Relaxed structures: Ta2WC3

Films of Ta2WC3 were cut with (001) or (110) faces. Each has the bulk's composition, and bare surfaces. Indices refer to the conventional cell of the ordered crystal (I4/mmm). On the cubic axes of the simpler crystal in which Ta and W aren't told apart, (001) is of the type {100} and (110) is of the type {100}. The in-plane lattice was held at the bulk's, and all atoms relaxed.

Ta2WC3 (I4/mmm), relaxed in r2SCAN+rVV10:
{"group": "I4/mmm", "cell": {"a": 3.128, "c": 13.259}, "sites": [["C", "2b", 0, 0, 0.5], ["C", "4e", 0, 0, 0.1673], ["Ta", "4e", 0, 0, 0.3364], ["W", "2a", 0, 0, 0]]}

The (001) surface of Ta2WC3 (I4/mmm), 13.2 Å film, relaxed in r2SCAN+rVV10:
12
Lattice="3.1277 0 0 0 3.1277 0 0 0 24.0031" pbc="T T F"
C 1.564 1.564 6.4
Ta 0 0 6.614
C 0 0 8.647
W 1.564 1.564 8.746
Ta 0 0 10.839
C 1.564 1.564 10.932
C 0 0 13.071
Ta 1.564 1.564 13.164
W 0 0 15.257
C 1.564 1.564 15.356
Ta 1.564 1.564 17.389
C 0 0 17.603

The (110) surface of Ta2WC3 (I4/mmm), 8.8 Å film, relaxed in r2SCAN:
24
Lattice="4.4312 0 0 -2.2156 6.6422 0 0 0 19.6153" pbc="T T F"
C 0 0 6.35
C 2.216 2.204 6.434
C 0 4.438 6.434
W 2.216 0 6.647
Ta 0 2.201 6.597
Ta 2.216 4.442 6.597
W 0 0 8.61
C 2.216 0 8.699
C 0 2.222 8.658
C 2.216 4.421 8.658
Ta 2.216 2.15 8.756
Ta 0 4.492 8.756
C 0 0 10.916
Ta 0 2.15 10.86
Ta 2.216 4.492 10.86
W 2.216 0 11.005
C 2.216 2.222 10.957
C 0 4.421 10.957
W 0 0 12.968
Ta 2.216 2.201 13.018
Ta 0 4.442 13.018
C 0 2.204 13.182
C 2.216 4.438 13.182
C 2.216 0 13.265

The (110) surface of Ta2WC3 (I4/mmm), 8.8 Å film, relaxed in PBEsol:
24
Lattice="4.4102 0 0 -2.2051 6.603 0 0 0 19.6153" pbc="T T F"
C 0 0 6.385
C 2.205 2.188 6.442
C 0 4.415 6.442
Ta 0 2.191 6.609
Ta 2.205 4.412 6.609
W 2.205 0 6.67
W 0 0 8.641
C 2.205 0 8.709
C 0 2.2 8.667
C 2.205 4.404 8.667
Ta 2.205 2.16 8.757
Ta 0 4.443 8.757
C 0 0 10.907
Ta 0 2.16 10.858
C 2.205 2.2 10.948
C 0 4.404 10.948
Ta 2.205 4.443 10.858
W 2.205 0 10.974
W 0 0 12.945
Ta 2.205 2.191 13.006
Ta 0 4.412 13.006
C 2.205 0 13.23
C 0 2.188 13.173
C 2.205 4.415 13.173

The (110) surface of Ta2WC3 (I4/mmm), 8.8 Å film, relaxed in r2SCAN+rVV10:
24
Lattice="4.4233 0 0 -2.2116 6.6294 0 0 0 19.6153" pbc="T T F"
C 0 0 6.352
C 2.212 2.2 6.436
C 0 4.429 6.436
Ta 0 2.197 6.6
Ta 2.212 4.432 6.6
W 2.212 0 6.653
W 0 0 8.614
C 2.212 0 8.707
C 0 2.218 8.661
C 2.212 4.411 8.661
Ta 2.212 2.146 8.755
Ta 0 4.483 8.755
C 0 0 10.908
Ta 0 2.146 10.86
Ta 2.212 4.483 10.86
W 2.212 0 11.001
C 2.212 2.218 10.954
C 0 4.411 10.954
W 0 0 12.963
Ta 2.212 2.197 13.015
Ta 0 4.432 13.015
C 0 2.2 13.179
C 2.212 4.429 13.179
C 2.212 0 13.263
